Crystal record: Ga4Al3P4As3 (Imm2)

The starting structure is that of GaP (F-43m), with 3/7 of the Ga replaced by Al and 3/7 of the P replaced by As in one ordered arrangement.

The geometry is from r2SCAN (our DFT code, 500 eV cutoff) under symmetry constraints. Values from the hybrid HSE06 (our DFT code) and PBEsol (our DFT code) follow a separate relaxation.

Computing times, on virtual CPUs of a shared AMD EPYC server
Method | k-points | One run
r2SCAN (our DFT code) | 6×6×6 | 3 min on 1 CPU
PBEsol (our DFT code) | 6×6×6 | 2 min on 1 CPU
r2SCAN+SOC (our DFT code) | 6×6×6 | 1.9 min on 4 CPUs
TASK (VASP) | 6×6×6 | not given
HSEsol+SOC (our DFT code) | 3×3×3 | 3.5 min on 6 CPUs
HSE06 (our DFT code) | 6×6×6 | 80 s on 12 CPUs
One run is the wall time to compute the 14-atom cell from scratch, at fixed geometry with those k-points, plus any analysis of its bands, orbitals and charges, which differs between methods.

The formation energy's elemental references include orthorhombic P. The hardness isn't simulated, but is estimated as 0.151 times the shear modulus, by Teter's empirical rule. In tests on known covalent crystals, that was typically within 20% of the measured hardness, and at times 50% off. It leaves out the hardening of real samples by alloying, dopants and other defects.

The crystal is orthorhombic (Imm2). Its primitive cell in fractional coordinates:
a, b, c = 3.93, 3.93, 19.598 Å; α, β, γ = 95.75°, 84.25°, 90°
Al 0.4274 0.5726 0.1452
Al 0.8579 0.1421 0.2842
Al 0.2882 0.7118 0.4235
P 0.8927 0.6073 0.2147
P 0.3231 0.1769 0.3539
P 0.1794 0.3206 0.6411
P 0.462 0.038 0.076
Ga 0.9967 0.0033 0.0065
Ga 0.714 0.286 0.572
Ga 0.1449 0.8551 0.7102
Ga 0.5708 0.4292 0.8584
As 0.7512 0.7488 0.4977
As 0.6078 0.8922 0.7843
As 0.0338 0.4662 0.9324

At 0 K, PBEsol finds no imaginary vibration at the zone centre.

Property | r2SCAN | HSE06 | PBEsol
Band gap (eV) | 1.51 | 1.83 | 1.07
Formation energy (eV/atom) | −0.581 | −0.575 | −0.429
Volume per atom (Å³) | 21.40 | 21.49 | 21.30
Bulk modulus (GPa) | 82 | n/a | 79
Vickers hardness estimate (GPa) | 7.7 | n/a | 6.9

In r2SCAN the valence edge is mainly As p and P p.